Relaxed structures: HfRe2S3Se2Te

Biaxial strain was applied to HfRe2S3Se2Te in the (001) plane. Positive strain is tensile. Indices refer to the conventional cell of the ordered crystal (Cm). The atoms and the rest of the lattice relaxed, so that the only stress is the imposed one.

HfRe2S3Se2Te (Cm), -0.8% biaxial strain in the (001) plane, relaxed in r2SCAN+rVV10 (VASP):
{"group": "Cm", "cell": {"a": 17.029, "b": 3.317, "c": 6.84, "beta": 107.3}, "sites": [["Hf", "2a", 0.4963, 0.5, 0.9865], ["Re", "2a", 0.1703, 0.5, 0.9952], ["Re", "2a", 0.3303, 0, 0.9974], ["S", "2a", 0.1958, 0, 0.7719], ["S", "2a", 0.3523, 0.5, 0.7587], ["S", "2a", 0.4135, 0.5, 0.23], ["Se", "2a", 0.0296, 0.5, 0.7237], ["Se", "2a", 0.0888, 0.5, 0.2555], ["Te", "2a", 0.2571, 0, 0.287]]}

HfRe2S3Se2Te (Cm), -0.8% biaxial strain in the (001) plane, relaxed in rev-vdW-DF2 (VASP):
{"group": "Cm", "cell": {"a": 16.98, "b": 3.313, "c": 6.785, "beta": 107.35}, "sites": [["Hf", "2a", 0.0031, 0, 0.013], ["Re", "2a", 0.1697, 0.5, 0.0031], ["Re", "2a", 0.33, 0, 0.0056], ["S", "2a", 0.0862, 0, 0.7659], ["S", "2a", 0.1478, 0, 0.2452], ["S", "2a", 0.3049, 0.5, 0.2334], ["Se", "2a", 0.4106, 0, 0.7379], ["Se", "2a", 0.4713, 0, 0.2827], ["Te", "2a", 0.2424, 0.5, 0.7072]]}

HfRe2S3Se2Te (Cm), -1.6% biaxial strain in the (001) plane, relaxed in r2SCAN+rVV10 (VASP):
{"group": "Cm", "cell": {"a": 16.892, "b": 3.29, "c": 6.873, "beta": 107.15}, "sites": [["Hf", "2a", 0.0035, 0, 0.0134], ["Re", "2a", 0.1697, 0.5, 0.0027], ["Re", "2a", 0.3298, 0, 0.0048], ["S", "2a", 0.0862, 0, 0.77], ["S", "2a", 0.1477, 0, 0.2413], ["S", "2a", 0.3044, 0.5, 0.2285], ["Se", "2a", 0.4112, 0, 0.7438], ["Se", "2a", 0.4708, 0, 0.2766], ["Te", "2a", 0.2427, 0.5, 0.7129]]}

HfRe2S3Se2Te (Cm), -1.6% biaxial strain in the (001) plane, relaxed in rev-vdW-DF2 (VASP):
{"group": "Cm", "cell": {"a": 16.844, "b": 3.286, "c": 6.819, "beta": 107.19}, "sites": [["Hf", "2a", 0.4971, 0.5, 0.9871], ["Re", "2a", 0.1699, 0.5, 0.9944], ["Re", "2a", 0.3302, 0, 0.9969], ["S", "2a", 0.1949, 0, 0.7662], ["S", "2a", 0.3522, 0.5, 0.7549], ["S", "2a", 0.4141, 0.5, 0.234], ["Se", "2a", 0.0284, 0.5, 0.717], ["Se", "2a", 0.0894, 0.5, 0.2627], ["Te", "2a", 0.2578, 0, 0.2928]]}

HfRe2S3Se2Te (Cm), -2.4% biaxial strain in the (001) plane, relaxed in r2SCAN+rVV10 (VASP):
{"group": "Cm", "cell": {"a": 16.755, "b": 3.263, "c": 6.905, "beta": 106.99}, "sites": [["Hf", "2a", 0.4968, 0.5, 0.9868], ["Re", "2a", 0.1701, 0.5, 0.995], ["Re", "2a", 0.3303, 0, 0.9973], ["S", "2a", 0.1954, 0, 0.7709], ["S", "2a", 0.3524, 0.5, 0.7589], ["S", "2a", 0.414, 0.5, 0.2299], ["Se", "2a", 0.0289, 0.5, 0.723], ["Se", "2a", 0.0889, 0.5, 0.2568], ["Te", "2a", 0.2575, 0, 0.2873]]}

HfRe2S3Se2Te (Cm), -2.4% biaxial strain in the (001) plane, relaxed in rev-vdW-DF2 (VASP):
{"group": "Cm", "cell": {"a": 16.707, "b": 3.259, "c": 6.851, "beta": 106.97}, "sites": [["Hf", "2a", 0.4973, 0.5, 0.9873], ["Re", "2a", 0.1697, 0.5, 0.9943], ["Re", "2a", 0.3302, 0, 0.9969], ["S", "2a", 0.1948, 0, 0.7657], ["S", "2a", 0.3524, 0.5, 0.755], ["S", "2a", 0.4143, 0.5, 0.234], ["Se", "2a", 0.0281, 0.5, 0.7168], ["Se", "2a", 0.0893, 0.5, 0.2632], ["Te", "2a", 0.2579, 0, 0.2928]]}

HfRe2S3Se2Te (Cm), -2.4% biaxial strain in the (001) plane, other dimensions held, relaxed in r2SCAN+rVV10 (VASP):
{"group": "Cm", "cell": {"a": 16.755, "b": 3.263, "c": 6.798, "beta": 107.08}, "sites": [["Hf", "2a", 0.4968, 0.5, 0.9873], ["Re", "2a", 0.1699, 0.5, 0.9944], ["Re", "2a", 0.3303, 0, 0.997], ["S", "2a", 0.1952, 0, 0.7671], ["S", "2a", 0.3525, 0.5, 0.7555], ["S", "2a", 0.414, 0.5, 0.2338], ["Se", "2a", 0.0286, 0.5, 0.7191], ["Se", "2a", 0.0892, 0.5, 0.2609], ["Te", "2a", 0.2574, 0, 0.2908]]}

HfRe2S3Se2Te (Cm), -2.4% biaxial strain in the (001) plane, other dimensions held, relaxed in rev-vdW-DF2 (VASP):
{"group": "Cm", "cell": {"a": 16.707, "b": 3.259, "c": 6.737, "beta": 107.12}, "sites": [["Hf", "2a", 0.4975, 0.5, 0.9878], ["Re", "2a", 0.1696, 0.5, 0.9935], ["Re", "2a", 0.3303, 0, 0.9966], ["S", "2a", 0.1945, 0, 0.7614], ["S", "2a", 0.3525, 0.5, 0.7514], ["S", "2a", 0.4144, 0.5, 0.2382], ["Se", "2a", 0.0276, 0.5, 0.7124], ["Se", "2a", 0.0898, 0.5, 0.2679], ["Te", "2a", 0.2579, 0, 0.2968]]}
